Relaxed structures: MgCN2

In MgCN2, one Mg atom in 8 was replaced by Sn or Te. All runs used one cell of 32 atoms, in which the atoms and the lattice relaxed.

Sn substituting for Mg in MgCN2 (R-3m), 1 in 8, relaxed in HSE06:
{"group": "R-3m", "cell": {"a": 6.713, "c": 28.418}, "sites": [["C", "6c", 0, 0, 0.2498], ["C", "18h", 0.0174, 0.5087, 0.2484], ["Mg", "3b", 0, 0, 0.5], ["Mg", "9d", 0, 0.5, 0.5], ["Mg", "9e", 0, 0.5, 0], ["N", "6c", 0, 0, 0.2068], ["N", "6c", 0, 0, 0.2928], ["N", "18h", 0.0009, 0.5004, 0.7944], ["N", "18h", 0.033, 0.5165, 0.2912], ["Sn", "3a", 0, 0, 0]]}

Sn substituting for Mg in MgCN2 (R-3m), 1 in 8, relaxed in PBEsol:
{"group": "R-3m", "cell": {"a": 6.667, "c": 28.537}, "sites": [["C", "6c", 0, 0, 0.2499], ["C", "18h", 0.0175, 0.5087, 0.2483], ["Mg", "3b", 0, 0, 0.5], ["Mg", "9d", 0, 0.5, 0.5], ["Mg", "9e", 0, 0.5, 0], ["N", "6c", 0, 0, 0.2067], ["N", "6c", 0, 0, 0.2931], ["N", "18h", 0.0011, 0.5006, 0.7947], ["N", "18h", 0.0321, 0.516, 0.2914], ["Sn", "3a", 0, 0, 0]]}

Sn substituting for Mg in MgCN2 (R-3m), 1 in 8, relaxed in r2SCAN:
{"group": "R-3m", "cell": {"a": 6.683, "c": 28.497}, "sites": [["C", "6c", 0, 0, 0.2499], ["C", "18h", 0.0172, 0.5086, 0.2483], ["Mg", "3b", 0, 0, 0.5], ["Mg", "9d", 0, 0.5, 0.5], ["Mg", "9e", 0, 0.5, 0], ["N", "6c", 0, 0, 0.2069], ["N", "6c", 0, 0, 0.2929], ["N", "18h", 0.0012, 0.5006, 0.7945], ["N", "18h", 0.0324, 0.5162, 0.2912], ["Sn", "3a", 0, 0, 0]]}

Te substituting for Mg in MgCN2 (R-3m), 1 in 8, relaxed in HSE06:
{"group": "C2/m", "cell": {"a": 12.0, "b": 6.597, "c": 10.243, "beta": 112.7}, "sites": [["C", "4i", 0.2157, 0.5, 0.7315], ["C", "4i", 0.2483, 0, 0.7474], ["C", "8j", 0.0028, 0.2513, 0.752], ["Mg", "2b", 0, 0.5, 0], ["Mg", "2c", 0, 0, 0.5], ["Mg", "2d", 0, 0.5, 0.5], ["Mg", "4e", 0.25, 0.25, 0], ["Mg", "4f", 0.25, 0.25, 0.5], ["N", "4i", 0.2004, 0.5, 0.6043], ["N", "4i", 0.2042, 0, 0.618], ["N", "4i", 0.2077, 0.5, 0.1233], ["N", "4i", 0.2287, 0.5, 0.8534], ["N", "8j", 0.0377, 0.2451, 0.3759], ["N", "8j", 0.0447, 0.2589, 0.8823], ["Te", "2a", 0, 0, 0]]}

Te substituting for Mg in MgCN2 (R-3m), 1 in 8, relaxed in PBEsol:
{"group": "C2/m", "cell": {"a": 11.868, "b": 6.571, "c": 10.309, "beta": 112.88}, "sites": [["C", "4i", 0.215, 0.5, 0.731], ["C", "4i", 0.2484, 0, 0.7485], ["C", "8j", 0.0014, 0.2517, 0.7508], ["Mg", "2b", 0, 0.5, 0], ["Mg", "2c", 0, 0, 0.5], ["Mg", "2d", 0, 0.5, 0.5], ["Mg", "4e", 0.25, 0.25, 0], ["Mg", "4f", 0.25, 0.25, 0.5], ["N", "4i", 0.2015, 0.5, 0.6044], ["N", "4i", 0.2049, 0, 0.6188], ["N", "4i", 0.2081, 0.5, 0.1216], ["N", "4i", 0.2274, 0.5, 0.8531], ["N", "8j", 0.0385, 0.2448, 0.3775], ["N", "8j", 0.0425, 0.2599, 0.8813], ["Te", "2a", 0, 0, 0]]}

Te substituting for Mg in MgCN2 (R-3m), 1 in 8, relaxed in r2SCAN:
{"group": "C2/m", "cell": {"a": 11.941, "b": 6.582, "c": 10.283, "beta": 112.82}, "sites": [["C", "4i", 0.2155, 0.5, 0.7314], ["C", "4i", 0.2483, 0, 0.7481], ["C", "8j", 0.0017, 0.2518, 0.751], ["Mg", "2b", 0, 0.5, 0], ["Mg", "2c", 0, 0, 0.5], ["Mg", "2d", 0, 0.5, 0.5], ["Mg", "4e", 0.25, 0.25, 0], ["Mg", "4f", 0.25, 0.25, 0.5], ["N", "4i", 0.2015, 0.5, 0.6048], ["N", "4i", 0.2047, 0, 0.6186], ["N", "4i", 0.2081, 0.5, 0.1225], ["N", "4i", 0.2273, 0.5, 0.853], ["N", "8j", 0.0383, 0.2451, 0.3769], ["N", "8j", 0.0434, 0.2604, 0.8813], ["Te", "2a", 0, 0, 0]]}
